Relaxed structures: WC

Biaxial strain was applied to WC in the (11-20) plane. Positive strain is tensile. The atoms and the rest of the lattice relaxed, so that the only stress is the imposed one.

WC (P-6m2), relaxed in MS-PBEl (VASP):
{"group": "P-6m2", "cell": {"a": 2.91, "c": 2.84}, "sites": [["C", "1b", 0, 0, 0.5], ["W", "1e", "2/3", "1/3", 0]]}

WC (P-6m2), -1.5% biaxial strain in the (11-20) plane, relaxed in r2SCAN (our DFT code):
{"group": "Amm2", "cell": {"a": 2.794, "b": 2.94, "c": 4.968}, "sites": [["C", "2b", 0.5, 0, 0.3343], ["W", "2a", 0, 0, 0.9991]]}

WC (P-6m2), -1.5% biaxial strain in the (11-20) plane, relaxed in PBEsol (GPAW):
{"group": "Amm2", "cell": {"a": 2.786, "b": 2.928, "c": 4.945}, "sites": [["C", "2b", 0.5, 0, 0.3344], ["W", "2a", 0, 0, 0.9989]]}

WC (P-6m2), -1.5% biaxial strain in the (11-20) plane, relaxed in LDA (our DFT code):
{"group": "Amm2", "cell": {"a": 2.77, "b": 2.913, "c": 4.919}, "sites": [["C", "2b", 0.5, 0, 0.3344], ["W", "2a", 0, 0, 0.9989]]}

WC (P-6m2), -1.5% biaxial strain in the (11-20) plane, relaxed in MS-PBEl (VASP):
{"group": "Amm2", "cell": {"a": 2.798, "b": 2.939, "c": 4.964}, "sites": [["C", "2b", 0.5, 0, 0.3344], ["W", "2a", 0, 0, 0.999]]}

WC (P-6m2), -1.5% biaxial strain in the (11-20) plane, relaxed in r2SCAN+SOC (our DFT code):
{"group": "Amm2", "cell": {"a": 2.793, "b": 2.938, "c": 4.966}, "sites": [["C", "2b", 0.5, 0, 0.3342], ["W", "2a", 0, 0, 0.9991]]}

WC (P-6m2), -1.5% biaxial strain in the (11-20) plane, relaxed in HSEsol (our DFT code):
{"group": "Amm2", "cell": {"a": 2.772, "b": 2.91, "c": 4.923}, "sites": [["C", "2b", 0.5, 0, 0.3342], ["W", "2a", 0, 0, 0.9992]]}

WC (P-6m2), -1.5% biaxial strain in the (11-20) plane, relaxed in HSE06 (our DFT code):
{"group": "Amm2", "cell": {"a": 2.784, "b": 2.923, "c": 4.946}, "sites": [["C", "2b", 0.5, 0, 0.3341], ["W", "2a", 0, 0, 0.9993]]}

WC (P-6m2), -0.75% biaxial strain in the (11-20) plane, relaxed in r2SCAN (our DFT code):
{"group": "Amm2", "cell": {"a": 2.815, "b": 2.926, "c": 5.006}, "sites": [["C", "2b", 0.5, 0, 0.3338], ["W", "2a", 0, 0, 0.9996]]}

WC (P-6m2), -0.75% biaxial strain in the (11-20) plane, relaxed in PBEsol (GPAW):
{"group": "Amm2", "cell": {"a": 2.807, "b": 2.913, "c": 4.982}, "sites": [["C", "2b", 0.5, 0, 0.3338], ["W", "2a", 0, 0, 0.9995]]}

WC (P-6m2), -0.75% biaxial strain in the (11-20) plane, relaxed in LDA (our DFT code):
{"group": "Amm2", "cell": {"a": 2.791, "b": 2.898, "c": 4.957}, "sites": [["C", "2b", 0.5, 0, 0.3338], ["W", "2a", 0, 0, 0.9995]]}

WC (P-6m2), -0.75% biaxial strain in the (11-20) plane, relaxed in MS-PBEl (VASP):
{"group": "Amm2", "cell": {"a": 2.819, "b": 2.924, "c": 5.002}, "sites": [["C", "2b", 0.5, 0, 0.3338], ["W", "2a", 0, 0, 0.9995]]}

WC (P-6m2), -0.75% biaxial strain in the (11-20) plane, relaxed in r2SCAN+SOC (our DFT code):
{"group": "Amm2", "cell": {"a": 2.815, "b": 2.924, "c": 5.004}, "sites": [["C", "2b", 0.5, 0, 0.3337], ["W", "2a", 0, 0, 0.9996]]}

WC (P-6m2), -0.75% biaxial strain in the (11-20) plane, relaxed in HSEsol (our DFT code):
{"group": "Amm2", "cell": {"a": 2.794, "b": 2.897, "c": 4.96}, "sites": [["C", "2b", 0.5, 0, 0.3337], ["W", "2a", 0, 0, 0.9996]]}

WC (P-6m2), -0.75% biaxial strain in the (11-20) plane, relaxed in HSE06 (our DFT code):
{"group": "Amm2", "cell": {"a": 2.805, "b": 2.911, "c": 4.984}, "sites": [["C", "2b", 0.5, 0, 0.3337], ["W", "2a", 0, 0, 0.9997]]}

WC (P-6m2), +0.75% biaxial strain in the (11-20) plane, relaxed in r2SCAN (our DFT code):
{"group": "Amm2", "cell": {"a": 2.858, "b": 2.9, "c": 5.082}, "sites": [["C", "2b", 0.5, 0, 0.667], ["W", "2a", 0, 0, 0.9997]]}

WC (P-6m2), +0.75% biaxial strain in the (11-20) plane, relaxed in PBEsol (GPAW):
{"group": "Amm2", "cell": {"a": 2.85, "b": 2.886, "c": 5.057}, "sites": [["C", "2b", 0.5, 0, 0.6671], ["W", "2a", 0, 0, 0.9996]]}

WC (P-6m2), +0.75% biaxial strain in the (11-20) plane, relaxed in LDA (our DFT code):
{"group": "Amm2", "cell": {"a": 2.834, "b": 2.871, "c": 5.032}, "sites": [["C", "2b", 0.5, 0, 0.6671], ["W", "2a", 0, 0, 0.9996]]}

WC (P-6m2), +0.75% biaxial strain in the (11-20) plane, relaxed in MS-PBEl (VASP):
{"group": "Amm2", "cell": {"a": 2.862, "b": 2.898, "c": 5.078}, "sites": [["C", "2b", 0.5, 0, 0.667], ["W", "2a", 0, 0, 0.9996]]}

WC (P-6m2), +0.75% biaxial strain in the (11-20) plane, relaxed in r2SCAN+SOC (our DFT code):
{"group": "Amm2", "cell": {"a": 2.857, "b": 2.899, "c": 5.08}, "sites": [["C", "2b", 0.5, 0, 0.6669], ["W", "2a", 0, 0, 0.9997]]}

WC (P-6m2), +0.75% biaxial strain in the (11-20) plane, relaxed in HSEsol (our DFT code):
{"group": "Amm2", "cell": {"a": 2.836, "b": 2.874, "c": 5.035}, "sites": [["C", "2b", 0.5, 0, 0.6669], ["W", "2a", 0, 0, 0.9998]]}

WC (P-6m2), +0.75% biaxial strain in the (11-20) plane, relaxed in HSE06 (our DFT code):
{"group": "Amm2", "cell": {"a": 2.847, "b": 2.888, "c": 5.059}, "sites": [["C", "2b", 0.5, 0, 0.6669], ["W", "2a", 0, 0, 0.9998]]}

WC (P-6m2), +1.5% biaxial strain in the (11-20) plane, relaxed in r2SCAN (our DFT code):
{"group": "Amm2", "cell": {"a": 2.879, "b": 2.89, "c": 5.119}, "sites": [["C", "2b", 0.5, 0, 0.6672], ["W", "2a", 0, 0, 0.9995]]}

WC (P-6m2), +1.5% biaxial strain in the (11-20) plane, relaxed in PBEsol (GPAW):
{"group": "Amm2", "cell": {"a": 2.871, "b": 2.874, "c": 5.095}, "sites": [["C", "2b", 0.5, 0, 0.6673], ["W", "2a", 0, 0, 0.9993]]}

WC (P-6m2), +1.5% biaxial strain in the (11-20) plane, relaxed in LDA (our DFT code):
{"group": "Amm2", "cell": {"a": 2.855, "b": 2.859, "c": 5.069}, "sites": [["C", "2b", 0.5, 0, 0.6674], ["W", "2a", 0, 0, 0.9993]]}

WC (P-6m2), +1.5% biaxial strain in the (11-20) plane, relaxed in MS-PBEl (VASP):
{"group": "Amm2", "cell": {"a": 2.883, "b": 2.887, "c": 5.116}, "sites": [["C", "2b", 0.5, 0, 0.6673], ["W", "2a", 0, 0, 0.9994]]}

WC (P-6m2), +1.5% biaxial strain in the (11-20) plane, relaxed in r2SCAN+SOC (our DFT code):
{"group": "Amm2", "cell": {"a": 2.879, "b": 2.889, "c": 5.117}, "sites": [["C", "2b", 0.5, 0, 0.6671], ["W", "2a", 0, 0, 0.9995]]}

WC (P-6m2), +1.5% biaxial strain in the (11-20) plane, relaxed in HSEsol (our DFT code):
{"group": "Amm2", "cell": {"a": 2.857, "b": 2.864, "c": 5.073}, "sites": [["C", "2b", 0.5, 0, 0.6671], ["W", "2a", 0, 0, 0.9996]]}

WC (P-6m2), +1.5% biaxial strain in the (11-20) plane, relaxed in HSE06 (our DFT code):
{"group": "Amm2", "cell": {"a": 2.869, "b": 2.878, "c": 5.097}, "sites": [["C", "2b", 0.5, 0, 0.667], ["W", "2a", 0, 0, 0.9996]]}

WC (P-6m2), +1.5% biaxial strain in the (11-20) plane, other dimensions held, relaxed in r2SCAN (our DFT code):
{"group": "Amm2", "cell": {"a": 2.879, "b": 2.912, "c": 5.119}, "sites": [["C", "2b", 0.5, 0, 0.667], ["W", "2a", 0, 0, 0.9997]]}

WC (P-6m2), +1.5% biaxial strain in the (11-20) plane, other dimensions held, relaxed in PBEsol (GPAW):
{"group": "Amm2", "cell": {"a": 2.871, "b": 2.898, "c": 5.095}, "sites": [["C", "2b", 0.5, 0, 0.6671], ["W", "2a", 0, 0, 0.9996]]}

WC (P-6m2), +1.5% biaxial strain in the (11-20) plane, other dimensions held, relaxed in LDA (our DFT code):
{"group": "Amm2", "cell": {"a": 2.855, "b": 2.883, "c": 5.069}, "sites": [["C", "2b", 0.5, 0, 0.6671], ["W", "2a", 0, 0, 0.9995]]}

WC (P-6m2), +1.5% biaxial strain in the (11-20) plane, other dimensions held, relaxed in MS-PBEl (VASP):
{"group": "Amm2", "cell": {"a": 2.883, "b": 2.91, "c": 5.116}, "sites": [["C", "2b", 0.5, 0, 0.6671], ["W", "2a", 0, 0, 0.9996]]}

WC (P-6m2), +1.5% biaxial strain in the (11-20) plane, other dimensions held, relaxed in r2SCAN+SOC (our DFT code):
{"group": "Amm2", "cell": {"a": 2.879, "b": 2.911, "c": 5.117}, "sites": [["C", "2b", 0.5, 0, 0.667], ["W", "2a", 0, 0, 0.9997]]}

WC (P-6m2), +1.5% biaxial strain in the (11-20) plane, other dimensions held, relaxed in HSEsol (our DFT code):
{"group": "Amm2", "cell": {"a": 2.857, "b": 2.886, "c": 5.073}, "sites": [["C", "2b", 0.5, 0, 0.6669], ["W", "2a", 0, 0, 0.9997]]}

WC (P-6m2), +1.5% biaxial strain in the (11-20) plane, other dimensions held, relaxed in HSE06 (our DFT code):
{"group": "Amm2", "cell": {"a": 2.869, "b": 2.899, "c": 5.097}, "sites": [["C", "2b", 0.5, 0, 0.6669], ["W", "2a", 0, 0, 0.9998]]}
